Relaxed structures: PdTa2Se5

One point defect at a time was put into a sheet of PdTa2Se5: Pd-on-Se antisite (next to 2 Pd and 2 Ta); Pd-on-Se antisite (next to 3 Ta); Pd vacancy. The perfect cell has 32 atoms. Its lattice was held, and the atoms relaxed.

A sheet of PdTa2Se5, relaxed in PBEsol:
32
Lattice="15.7093 0 0 0 6.949 0 0 0 17.829" pbc="T T F"
Se 9.765 1.737 6.522
Se 13.799 1.737 6.522
Se 9.765 5.212 6.522
Se 13.799 5.212 6.522
Se 0.855 0 7.671
Se 7 0 7.671
Se 0.855 3.475 7.671
Se 7 3.475 7.671
Pd 11.782 1.737 7.95
Pd 11.782 5.212 7.95
Se 3.927 1.737 8.067
Se 3.927 5.212 8.067
Ta 9.554 0 8.395
Ta 14.01 0 8.395
Ta 9.554 3.475 8.395
Ta 14.01 3.475 8.395
Ta 1.7 1.737 9.434
Ta 6.155 1.737 9.434
Ta 1.7 5.212 9.434
Ta 6.155 5.212 9.434
Se 11.782 0 9.762
Se 11.782 3.475 9.762
Pd 3.927 0 9.879
Pd 3.927 3.475 9.879
Se 8.71 1.737 10.158
Se 14.855 1.737 10.158
Se 8.71 5.212 10.158
Se 14.855 5.212 10.158
Se 1.91 0 11.307
Se 5.945 0 11.307
Se 1.91 3.475 11.307
Se 5.945 3.475 11.307

A neutral Pd-on-Se antisite (next to 2 Pd and 2 Ta) in a sheet of PdTa2Se5, 32-atom cell, relaxed in PBEsol:
32
Lattice="15.7093 0 0 0 6.949 0 0 0 17.829" pbc="T T F"
Se 9.748 1.737 6.493
Se 13.816 1.737 6.493
Se 9.723 5.212 6.502
Se 13.841 5.212 6.502
Se 0.926 0.048 7.694
Se 6.929 0.048 7.694
Se 0.926 3.427 7.694
Se 6.929 3.427 7.694
Pd 11.782 1.737 7.905
Pd 11.782 5.212 7.891
Pd 3.927 1.737 8.006
Se 3.927 5.212 8.022
Ta 9.541 0.008 8.37
Ta 14.023 0.008 8.37
Ta 9.541 3.466 8.37
Ta 14.023 3.466 8.37
Ta 1.675 5.212 9.443
Ta 6.18 5.212 9.443
Ta 1.728 1.737 9.519
Ta 6.127 1.737 9.519
Se 11.782 3.485 9.708
Se 11.782 6.939 9.708
Pd 3.927 3.651 9.928
Pd 3.927 6.772 9.928
Se 8.723 5.212 10.135
Se 14.841 5.212 10.135
Se 8.72 1.737 10.155
Se 14.844 1.737 10.155
Se 1.89 3.482 11.355
Se 5.965 3.482 11.355
Se 1.89 6.942 11.355
Se 5.965 6.942 11.355

A neutral Pd-on-Se antisite (next to 3 Ta) in a sheet of PdTa2Se5, 32-atom cell, relaxed in PBEsol:
32
Lattice="15.7093 0 0 0 6.949 0 0 0 17.829" pbc="T T F"
Se 13.79 1.737 6.497
Se 13.786 5.212 6.538
Se 9.763 1.737 6.589
Se 9.761 5.212 6.584
Se 0.84 3.497 7.602
Se 0.84 6.927 7.602
Se 7.021 3.479 7.722
Se 7.021 6.944 7.722
Se 3.967 1.737 8.041
Pd 11.796 1.737 7.985
Pd 11.776 5.212 7.996
Se 3.982 5.212 8.058
Ta 14.001 0.02 8.379
Ta 14.001 3.455 8.379
Ta 9.567 3.476 8.461
Ta 9.567 6.947 8.461
Ta 1.709 1.737 9.274
Ta 1.744 5.212 9.363
Ta 6.166 1.737 9.465
Ta 6.156 5.212 9.485
Se 11.832 0.01 9.808
Se 11.832 3.465 9.808
Pd 3.917 0.009 9.871
Pd 3.917 3.466 9.871
Pd 14.907 1.737 10.093
Se 14.872 5.212 10.099
Se 8.715 1.737 10.219
Se 8.718 5.212 10.221
Se 1.79 0.033 11.192
Se 1.79 3.442 11.192
Se 5.904 0.005 11.343
Se 5.904 3.469 11.343

A neutral Pd vacancy in a sheet of PdTa2Se5, 32-atom cell, relaxed in PBEsol:
31
Lattice="15.7093 0 0 0 6.949 0 0 0 17.829" pbc="T T F"
Se 9.783 1.751 6.576
Se 13.781 1.751 6.576
Se 9.783 5.198 6.576
Se 13.781 5.198 6.576
Se 0.835 0 7.645
Se 7.02 0 7.645
Se 0.855 3.475 7.627
Se 7 3.475 7.627
Pd 11.782 1.77 8.021
Pd 11.782 5.179 8.021
Se 3.927 1.635 8.11
Se 3.927 5.314 8.11
Ta 9.56 0 8.424
Ta 14.004 0 8.424
Ta 9.528 3.475 8.474
Ta 14.036 3.475 8.474
Ta 1.717 1.737 9.386
Ta 6.138 1.737 9.386
Ta 1.717 5.212 9.386
Ta 6.138 5.212 9.386
Se 11.782 0 9.805
Pd 3.927 3.475 9.787
Se 11.782 3.475 9.839
Se 8.674 1.714 10.197
Se 14.89 1.714 10.197
Se 8.674 5.235 10.197
Se 14.89 5.235 10.197
Se 2.295 0 11.097
Se 5.56 0 11.097
Se 1.934 3.475 11.247
Se 5.921 3.475 11.247
